AgTe2S (Cm)

The starting structure is a calculated one from the Alexandria database (agm005734709).

How was it computed?
r2SCAN: meta-GGA DFT, gave the structure
HSE06: hybrid DFT, relaxed for itself

Computing times, on virtual CPUs of a shared AMD EPYC server
Method | k-points | One run
r2SCAN | 11×11×6 | 2.3 min on 1 CPU
r2SCAN+SOC | 11×11×6 | 2.2 min on 2 CPUs
HSE06 | 9×9×5 | 1.9 min on 4 CPUs
HISS | 9×9×5 | 93 s on 4 CPUs
One run is the wall time to compute the 4-atom cell from scratch, at fixed geometry with those k-points, plus any analysis of its bands, orbitals and charges, which differs between methods.

The formation energy's elemental references include the S8 molecule. The plasma energy is the unscreened one, from the bands' slopes on the Fermi surface, which was sampled on a fine grid of its own, and not on the k-mesh. It is not the plasmon's energy, which is shifted by transitions between bands. Among metals that have been measured, Drude fits to optical data mostly come within 10% of such values for simple and noble metals. They are up to about 40% lower for transition metals and their compounds, and lower still for strongly correlated ones. The mean over directions is a root mean square. The resistivity is only the part that phonons cause in a perfect, ordered crystal, by the Boltzmann equation with harmonic phonons and no thermal expansion. In tests, half of 74 compounds measured 1.1 to 2 times r2SCAN's value, or 1.2 to 2.1 times PBEsol's, in part from their defects. A quarter measured more, carbides often several times as much, and a few about a third less than was computed. With a mean free path under about 3 nm a real metal's resistivity begins to saturate. That is left out, and may be why PBEsol puts titanium's and vanadium's about 25% high. Vanadium's is 60% high in r2SCAN, which makes its coupling too strong. The mean over directions is the inverse of the mean conductivity, and is near a polycrystal's value. HSE06 tends to make a metal's bands too wide and its moments too large, so a GGA is often nearer to measurement.

Where are the atoms?
data_AgTe2S
_symmetry_space_group_name_H-M 'Cm'
_symmetry_Int_Tables_number 8
_cell_length_a 8.163
_cell_length_b 3.887
_cell_length_c 7.188
_cell_angle_alpha 90
_cell_angle_beta 109.72
_cell_angle_gamma 90
loop_
_atom_site_label
_atom_site_fract_x
_atom_site_fract_y
_atom_site_fract_z
S1 0.6439 0 0.2192
Ag1 0.9925 0 0.0003
Te1 0.2641 0 0.7743
Te2 0.5166 0 0.4749

What does the calculation predict?
Property | Method and value
Formation energy (eV/atom) | r2SCAN gives 0.029, HSE06 gives 0.077
Volume per atom (Å³) | r2SCAN gives 26.84, HSE06 gives 26.85
Resistivity from phonons at 300 K (mean over directions), in μΩ cm | r2SCAN gives 183
Drude plasma energy (mean over directions), in eV | r2SCAN gives 3.00

It has no band gap in r2SCAN. It has none in HSE06 or HISS either. With denser meshes of phonons and over the Fermi surface, r2SCAN gives a resistivity from phonons at 300 K (mean over directions) of 167 μΩ cm. PBEsol in a DFT program disagrees on the resistivity from phonons at 300 K (mean over directions), giving 93 μΩ cm.

What is known of its stability?
At 0 K, r2SCAN finds no imaginary vibration in a supercell of 128 atoms, though the machine-learned potential PET-MAD-S 1.6 finds it unstable, with imaginary vibration at the zone centre (down to 46i cm⁻¹). In r2SCAN it is unstable against its elements.